Relaxed structures: In3GaAs4

In In3GaAs4, every As atom was replaced by N, P or Sb. Each began in the structure of In3GaAs4, and the atoms and the lattice relaxed within its symmetry.

In3GaP4 (Cm), held on the lattice of In3GaAs4, relaxed in PBE:
{"group": "Cm", "cell": {"a": 15.93, "b": 4.288, "c": 7.428, "beta": 117.66}, "sites": [["Ga", "2a", 0.0008, 0, 0.3377], ["In", "2a", 0.0003, 0.5, 0.8311], ["In", "2a", 0.2467, 0.5, 0.4125], ["In", "2a", 0.2532, 0, 0.9202], ["P", "2a", 0.1801, 0, 0.5157], ["P", "2a", 0.1881, 0.5, 0.0191], ["P", "2a", 0.4377, 0.5, 0.5914], ["P", "2a", 0.4441, 0, 0.1233]]}
